Relaxed structures: Sr2FeTaO6

In Sr2FeTaO6, one O atom in 24 was replaced by N, F or P. All runs used one cell of 40 atoms, in which the atoms and the lattice relaxed.

Sr2FeTaO6 (Fm-3m), spin-polarized, not the ground state, relaxed in r2SCANh:
{"group": "Fm-3m", "cell": {"a": 7.935}, "sites": [["Fe", "4a", 0, 0, 0], ["O", "24e", 0, 0, 0.2518], ["Sr", "8c", 0.25, 0.25, 0.25], ["Ta", "4b", 0, 0, 0.5]]}

N substituting for O in Sr2FeTaO6 (Fm-3m), 1 in 24, spin-polarized, not the ground state, relaxed in r2SCAN:
{"group": "P4mm", "cell": {"a": 7.962, "c": 7.903}, "sites": [["Fe", "1a", 0, 0, 0.9993], ["Fe", "1b", 0.5, 0.5, 0.9841], ["Fe", "2c", 0, 0.5, 0.4994], ["N", "1b", 0.5, 0.5, 0.7651], ["O", "1a", 0, 0, 0.2505], ["O", "1a", 0, 0, 0.7486], ["O", "1b", 0.5, 0.5, 0.2492], ["O", "2c", 0, 0.5, 0.2498], ["O", "2c", 0, 0.5, 0.7515], ["O", "4e", 0, 0.2481, 0.5005], ["O", "4e", 0, 0.2521, 0.9999], ["O", "4f", 0.2482, 0.5, 0.004], ["O", "4f", 0.2526, 0.5, 0.5009], ["Sr", "4d", 0.2485, 0.2485, 0.7487], ["Sr", "4d", 0.2515, 0.2515, 0.2475], ["Ta", "1a", 0, 0, 0.4982], ["Ta", "1b", 0.5, 0.5, 0.4976], ["Ta", "2c", 0, 0.5, 0.9998]]}

N substituting for O in Sr2FeTaO6 (Fm-3m), 1 in 24, spin-polarized, not the ground state, relaxed in r2SCANh:
{"group": "P4mm", "cell": {"a": 7.941, "c": 7.89}, "sites": [["Fe", "1a", 0, 0, 0.9994], ["Fe", "1b", 0.5, 0.5, 0.9834], ["Fe", "2c", 0, 0.5, 0.4996], ["N", "1b", 0.5, 0.5, 0.7652], ["O", "1a", 0, 0, 0.2506], ["O", "1a", 0, 0, 0.7484], ["O", "1b", 0.5, 0.5, 0.2501], ["O", "2c", 0, 0.5, 0.2496], ["O", "2c", 0, 0.5, 0.7516], ["O", "4e", 0, 0.2481, 0.5004], ["O", "4e", 0, 0.252, 0.9999], ["O", "4f", 0.2483, 0.5, 0.004], ["O", "4f", 0.2525, 0.5, 0.501], ["Sr", "4d", 0.2486, 0.2486, 0.7488], ["Sr", "4d", 0.2513, 0.2513, 0.2475], ["Ta", "1a", 0, 0, 0.4984], ["Ta", "1b", 0.5, 0.5, 0.4968], ["Ta", "2c", 0, 0.5, 0]]}

N substituting for O in Sr2FeTaO6 (Fm-3m), 1 in 24, spin-polarized, not the ground state, relaxed in HSE06:
{"group": "P4mm", "cell": {"a": 7.95, "c": 7.905}, "sites": [["Fe", "1a", 0, 0, 0.9991], ["Fe", "1b", 0.5, 0.5, 0.9826], ["Fe", "2c", 0, 0.5, 0.4996], ["N", "1b", 0.5, 0.5, 0.7664], ["O", "1a", 0, 0, 0.2509], ["O", "1a", 0, 0, 0.7482], ["O", "1b", 0.5, 0.5, 0.251], ["O", "2c", 0, 0.5, 0.2495], ["O", "2c", 0, 0.5, 0.752], ["O", "4e", 0, 0.248, 0.5004], ["O", "4e", 0, 0.2522, 0.0002], ["O", "4f", 0.248, 0.5, 0.0041], ["O", "4f", 0.2529, 0.5, 0.502], ["Sr", "4d", 0.249, 0.249, 0.7484], ["Sr", "4d", 0.2508, 0.2508, 0.2464], ["Ta", "1a", 0, 0, 0.4986], ["Ta", "1b", 0.5, 0.5, 0.495], ["Ta", "2c", 0, 0.5, 0.9999]]}

F substituting for O in Sr2FeTaO6 (Fm-3m), 1 in 24, spin-polarized, not the ground state, relaxed in r2SCAN (doubtful: the run may have ended in a false, metastable or unconverged electronic or spin state):
{"group": "P4mm", "cell": {"a": 7.956, "c": 8.014}, "sites": [["F", "1b", 0.5, 0.5, 0.7506], ["Fe", "1a", 0, 0, 0.9981], ["Fe", "1b", 0.5, 0.5, 0.0104], ["Fe", "2c", 0, 0.5, 0.5006], ["O", "1a", 0, 0, 0.2524], ["O", "1a", 0, 0, 0.7466], ["O", "1b", 0.5, 0.5, 0.2525], ["O", "2c", 0, 0.5, 0.2476], ["O", "2c", 0, 0.5, 0.7533], ["O", "4e", 0, 0.2479, 0.4991], ["O", "4e", 0, 0.2518, 0.0012], ["O", "4f", 0.2492, 0.5, 0.9971], ["O", "4f", 0.2554, 0.5, 0.5101], ["Sr", "4d", 0.2438, 0.2438, 0.2458], ["Sr", "4d", 0.2464, 0.2464, 0.7479], ["Ta", "1a", 0, 0, 0.4994], ["Ta", "1b", 0.5, 0.5, 0.4852], ["Ta", "2c", 0, 0.5, 0.9986]]}

F substituting for O in Sr2FeTaO6 (Fm-3m), 1 in 24, spin-polarized, not the ground state, relaxed in PBEsol:
{"group": "P4mm", "cell": {"a": 7.928, "c": 7.989}, "sites": [["F", "1b", 0.5, 0.5, 0.7506], ["Fe", "1a", 0, 0, 0.9978], ["Fe", "1b", 0.5, 0.5, 0.0116], ["Fe", "2c", 0, 0.5, 0.5005], ["O", "1a", 0, 0, 0.2518], ["O", "1a", 0, 0, 0.7468], ["O", "1b", 0.5, 0.5, 0.2521], ["O", "2c", 0, 0.5, 0.2481], ["O", "2c", 0, 0.5, 0.753], ["O", "4e", 0, 0.2484, 0.4987], ["O", "4e", 0, 0.2513, 0.0016], ["O", "4f", 0.2498, 0.5, 0.9972], ["O", "4f", 0.2548, 0.5, 0.5117], ["Sr", "4d", 0.243, 0.243, 0.2449], ["Sr", "4d", 0.2464, 0.2464, 0.7469], ["Ta", "1a", 0, 0, 0.4992], ["Ta", "1b", 0.5, 0.5, 0.4858], ["Ta", "2c", 0, 0.5, 0.9985]]}

F substituting for O in Sr2FeTaO6 (Fm-3m), 1 in 24, spin-polarized, not the ground state, relaxed in HSE06 (doubtful: the run may have ended in a false, metastable or unconverged electronic or spin state):
{"group": "P4mm", "cell": {"a": 7.95, "c": 8.003}, "sites": [["F", "1b", 0.5, 0.5, 0.7504], ["Fe", "1a", 0, 0, 0.9984], ["Fe", "1b", 0.5, 0.5, 0.0106], ["Fe", "2c", 0, 0.5, 0.501], ["O", "1a", 0, 0, 0.2525], ["O", "1a", 0, 0, 0.7467], ["O", "1b", 0.5, 0.5, 0.2527], ["O", "2c", 0, 0.5, 0.2474], ["O", "2c", 0, 0.5, 0.7535], ["O", "4e", 0, 0.2475, 0.4996], ["O", "4e", 0, 0.2519, 0.0012], ["O", "4f", 0.249, 0.5, 0.9974], ["O", "4f", 0.2554, 0.5, 0.5088], ["Sr", "4d", 0.2446, 0.2446, 0.2457], ["Sr", "4d", 0.2463, 0.2463, 0.7479], ["Ta", "1a", 0, 0, 0.4992], ["Ta", "1b", 0.5, 0.5, 0.4854], ["Ta", "2c", 0, 0.5, 0.9989]]}

P substituting for O in Sr2FeTaO6 (Fm-3m), 1 in 24, spin-polarized, not the ground state, relaxed in r2SCAN:
{"group": "P4mm", "cell": {"a": 7.933, "c": 8.288}, "sites": [["Fe", "1a", 0, 0, 0.9897], ["Fe", "1b", 0.5, 0.5, 0.0192], ["Fe", "2c", 0, 0.5, 0.4824], ["O", "1a", 0, 0, 0.2574], ["O", "1a", 0, 0, 0.7457], ["O", "1b", 0.5, 0.5, 0.2512], ["O", "2c", 0, 0.5, 0.2506], ["O", "2c", 0, 0.5, 0.7636], ["O", "4e", 0, 0.2478, 0.5068], ["O", "4e", 0, 0.2498, 0.0018], ["O", "4f", 0.2449, 0.5, 0.0304], ["O", "4f", 0.2512, 0.5, 0.4897], ["P", "1b", 0.5, 0.5, 0.7729], ["Sr", "4d", 0.2369, 0.2369, 0.736], ["Sr", "4d", 0.2491, 0.2491, 0.2376], ["Ta", "1a", 0, 0, 0.4893], ["Ta", "1b", 0.5, 0.5, 0.4769], ["Ta", "2c", 0, 0.5, 0.998]]}

P substituting for O in Sr2FeTaO6 (Fm-3m), 1 in 24, spin-polarized, not the ground state, relaxed in PBEsol:
{"group": "P4mm", "cell": {"a": 7.881, "c": 8.335}, "sites": [["Fe", "1a", 0, 0, 0.9828], ["Fe", "1b", 0.5, 0.5, 0.0207], ["Fe", "2c", 0, 0.5, 0.4781], ["O", "1a", 0, 0, 0.2593], ["O", "1a", 0, 0, 0.747], ["O", "1b", 0.5, 0.5, 0.2525], ["O", "2c", 0, 0.5, 0.2514], ["O", "2c", 0, 0.5, 0.7665], ["O", "4e", 0, 0.2485, 0.5096], ["O", "4e", 0, 0.2494, 0.0073], ["O", "4f", 0.2466, 0.5, 0.0322], ["O", "4f", 0.2508, 0.5, 0.4964], ["P", "1b", 0.5, 0.5, 0.7766], ["Sr", "4d", 0.2381, 0.2381, 0.7267], ["Sr", "4d", 0.2478, 0.2478, 0.2307], ["Ta", "1a", 0, 0, 0.487], ["Ta", "1b", 0.5, 0.5, 0.477], ["Ta", "2c", 0, 0.5, 0.9967]]}

P substituting for O in Sr2FeTaO6 (Fm-3m), 1 in 24, spin-polarized, not the ground state, relaxed in r2SCANh:
{"group": "P4mm", "cell": {"a": 7.918, "c": 8.247}, "sites": [["Fe", "1a", 0, 0, 0.993], ["Fe", "1b", 0.5, 0.5, 0.0193], ["Fe", "2c", 0, 0.5, 0.4848], ["O", "1a", 0, 0, 0.2561], ["O", "1a", 0, 0, 0.7449], ["O", "1b", 0.5, 0.5, 0.2513], ["O", "2c", 0, 0.5, 0.2499], ["O", "2c", 0, 0.5, 0.7623], ["O", "4e", 0, 0.2478, 0.5054], ["O", "4e", 0, 0.2498, 0.0002], ["O", "4f", 0.2451, 0.5, 0.0289], ["O", "4f", 0.2511, 0.5, 0.4879], ["P", "1b", 0.5, 0.5, 0.7716], ["Sr", "4d", 0.2368, 0.2368, 0.7388], ["Sr", "4d", 0.2493, 0.2493, 0.2398], ["Ta", "1a", 0, 0, 0.4904], ["Ta", "1b", 0.5, 0.5, 0.4771], ["Ta", "2c", 0, 0.5, 0.999]]}

P substituting for O in Sr2FeTaO6 (Fm-3m), 1 in 24, spin-polarized, not the ground state, relaxed in HSE06:
{"group": "P4mm", "cell": {"a": 7.906, "c": 8.356}, "sites": [["Fe", "1a", 0, 0, 0.9871], ["Fe", "1b", 0.5, 0.5, 0.0204], ["Fe", "2c", 0, 0.5, 0.4793], ["O", "1a", 0, 0, 0.2606], ["O", "1a", 0, 0, 0.7463], ["O", "1b", 0.5, 0.5, 0.2537], ["O", "2c", 0, 0.5, 0.2508], ["O", "2c", 0, 0.5, 0.7674], ["O", "4e", 0, 0.248, 0.5078], ["O", "4e", 0, 0.2496, 0.0041], ["O", "4f", 0.245, 0.5, 0.0318], ["O", "4f", 0.2513, 0.5, 0.4912], ["P", "1b", 0.5, 0.5, 0.7728], ["Sr", "4d", 0.2378, 0.2378, 0.7319], ["Sr", "4d", 0.2483, 0.2483, 0.234], ["Ta", "1a", 0, 0, 0.4893], ["Ta", "1b", 0.5, 0.5, 0.4756], ["Ta", "2c", 0, 0.5, 0.998]]}
